Relaxed structures: Y2Sc3AlN6

One point defect at a time was put into Y2Sc3AlN6: Y-on-Sc antisite (site 3 of 3); Y vacancy (site 2 of 2). The perfect cell has 36 atoms. Its lattice was held, and the atoms relaxed.

A neutral Y-on-Sc antisite (site 3 of 3) in Y2Sc3AlN6 (P3m1), 36-atom cell, relaxed in LDA (VASP):
{"group": "P31m", "cell": {"a": 5.534, "c": 15.565}, "sites": [["Al", "3c", 0, 0.6574, 0.1746], ["N", "1a", 0, 0, 0.1075], ["N", "1a", 0, 0, 0.576], ["N", "2b", "1/3", "2/3", 0.1042], ["N", "2b", "1/3", "2/3", 0.5763], ["N", "3c", 0, 0.3333, 0.7382], ["N", "3c", 0, 0.3486, 0.246], ["N", "3c", 0, 0.6585, 0.4141], ["N", "3c", 0, 0.6665, 0.9221], ["Sc", "2b", "1/3", "2/3", 0.3304], ["Sc", "3c", 0, 0.3341, 0.4948], ["Sc", "3c", 0, 0.6667, 0.6565], ["Y", "1a", 0, 0, 0.3259], ["Y", "1a", 0, 0, 0.8294], ["Y", "2b", "1/3", "2/3", 0.8295], ["Y", "3c", 0, 0.3322, 0.0139]]}

A neutral Y vacancy (site 2 of 2) in Y2Sc3AlN6 (P3m1), 36-atom cell, spin-polarized, relaxed in LDA (VASP):
{"group": "P31m", "cell": {"a": 5.534, "c": 15.565}, "sites": [["Al", "3c", 0, 0.6622, 0.1765], ["N", "1a", 0, 0, 0.1104], ["N", "1a", 0, 0, 0.5734], ["N", "2b", "1/3", "2/3", 0.1093], ["N", "2b", "1/3", "2/3", 0.5708], ["N", "3c", 0, 0.3341, 0.2495], ["N", "3c", 0, 0.3561, 0.7312], ["N", "3c", 0, 0.6428, 0.9281], ["N", "3c", 0, 0.667, 0.4105], ["Sc", "1a", 0, 0, 0.3291], ["Sc", "2b", "1/3", "2/3", 0.3295], ["Sc", "3c", 0, 0.3353, 0.4936], ["Sc", "3c", 0, 0.6739, 0.6587], ["Y", "2b", "1/3", "2/3", 0.8292], ["Y", "3c", 0, 0.327, 0.012]]}
